Relaxed structures: TiO2

In TiO2, every Ti atom was replaced by C, Ge or Sn. Each began in the structure of TiO2, and the atoms and the lattice relaxed within its symmetry.

GeO2 (P6222), held on the lattice of TiO2, relaxed in PBEsol (VASP):
{"group": "P6_222", "cell": {"a": 5.713, "c": 6.275}, "sites": [["Ge", "3d", 0, 0.5, "1/6"], ["O", "6i", 0.2137, 0.4275, 0]]}
